Relaxed structures: Co2WSi2

In Co2WSi2, one W atom in 5 was replaced by Ti, Nb or Mo. All runs used one cell of 25 atoms, in which the atoms and the lattice relaxed.

Co2WSi2 (I4/mmm), relaxed in PBEsol:
{"group": "I4/mmm", "cell": {"a": 3.511, "c": 9.796}, "sites": [["Co", "4d", 0, 0.5, 0.25], ["Si", "4e", 0, 0, 0.383], ["W", "2a", 0, 0, 0]]}

Ti substituting for W in Co2WSi2 (I4/mmm), 1 in 5, relaxed in r2SCAN:
{"group": "I4/m", "cell": {"a": 7.898, "c": 9.758}, "sites": [["Co", "4d", 0, 0.5, 0.25], ["Co", "16i", 0.1005, 0.7993, 0.2509], ["Si", "4e", 0, 0, 0.3821], ["Si", "16i", 0.0991, 0.2998, 0.1171], ["Ti", "2a", 0, 0, 0], ["W", "8h", 0.1002, 0.2984, 0.5]]}

Ti substituting for W in Co2WSi2 (I4/mmm), 1 in 5, relaxed in PBEsol:
{"group": "I4/m", "cell": {"a": 7.888, "c": 9.742}, "sites": [["Co", "4d", 0, 0.5, 0.25], ["Co", "16i", 0.1005, 0.7992, 0.2513], ["Si", "4e", 0, 0, 0.3825], ["Si", "16i", 0.0989, 0.2995, 0.117], ["Ti", "2a", 0, 0, 0], ["W", "8h", 0.1007, 0.299, 0.5]]}

Ti substituting for W in Co2WSi2 (I4/mmm), 1 in 5, relaxed in HSE06:
{"group": "I4/m", "cell": {"a": 7.882, "c": 9.663}, "sites": [["Co", "4d", 0, 0.5, 0.25], ["Co", "16i", 0.1007, 0.7992, 0.2515], ["Si", "4e", 0, 0, 0.3805], ["Si", "16i", 0.0987, 0.2992, 0.1188], ["Ti", "2a", 0, 0, 0], ["W", "8h", 0.1018, 0.2995, 0.5]]}

Nb substituting for W in Co2WSi2 (I4/mmm), 1 in 5, relaxed in r2SCAN:
{"group": "I4/m", "cell": {"a": 7.892, "c": 9.792}, "sites": [["Co", "4d", 0, 0.5, 0.25], ["Co", "16i", 0.1002, 0.7998, 0.2504], ["Nb", "2a", 0, 0, 0], ["Si", "4e", 0, 0, 0.3824], ["Si", "16i", 0.0999, 0.3011, 0.1175], ["W", "8h", 0.1006, 0.2995, 0.5]]}

Nb substituting for W in Co2WSi2 (I4/mmm), 1 in 5, relaxed in PBEsol:
{"group": "I4/m", "cell": {"a": 7.882, "c": 9.772}, "sites": [["Co", "4d", 0, 0.5, 0.25], ["Co", "16i", 0.1002, 0.7998, 0.2505], ["Nb", "2a", 0, 0, 0], ["Si", "4e", 0, 0, 0.3826], ["Si", "16i", 0.0999, 0.3009, 0.1173], ["W", "8h", 0.101, 0.2998, 0.5]]}

Nb substituting for W in Co2WSi2 (I4/mmm), 1 in 5, relaxed in HSE06:
{"group": "I4/m", "cell": {"a": 7.876, "c": 9.696}, "sites": [["Co", "4d", 0, 0.5, 0.25], ["Co", "16i", 0.1003, 0.7998, 0.251], ["Nb", "2a", 0, 0, 0], ["Si", "4e", 0, 0, 0.3809], ["Si", "16i", 0.0995, 0.3006, 0.1191], ["W", "8h", 0.1013, 0.3004, 0.5]]}

Mo substituting for W in Co2WSi2 (I4/mmm), 1 in 5, relaxed in r2SCAN:
{"group": "I4/m", "cell": {"a": 7.858, "c": 9.827}, "sites": [["Co", "4d", 0, 0.5, 0.25], ["Co", "16i", 0.1003, 0.7996, 0.2517], ["Mo", "2a", 0, 0, 0], ["Si", "4e", 0, 0, 0.3831], ["Si", "16i", 0.0992, 0.2989, 0.1173], ["W", "8h", 0.1013, 0.3007, 0.5]]}

Mo substituting for W in Co2WSi2 (I4/mmm), 1 in 5, relaxed in PBEsol:
{"group": "I4/m", "cell": {"a": 7.852, "c": 9.803}, "sites": [["Co", "4d", 0, 0.5, 0.25], ["Co", "16i", 0.1003, 0.7995, 0.252], ["Mo", "2a", 0, 0, 0], ["Si", "4e", 0, 0, 0.3833], ["Si", "16i", 0.099, 0.2986, 0.1172], ["W", "8h", 0.1013, 0.3008, 0.5]]}

Mo substituting for W in Co2WSi2 (I4/mmm), 1 in 5, relaxed in HSE06:
{"group": "I4/m", "cell": {"a": 7.838, "c": 9.736}, "sites": [["Co", "4d", 0, 0.5, 0.25], ["Co", "16i", 0.1003, 0.7996, 0.2515], ["Mo", "2a", 0, 0, 0], ["Si", "4e", 0, 0, 0.3815], ["Si", "16i", 0.0992, 0.299, 0.1188], ["W", "8h", 0.1012, 0.3002, 0.5]]}
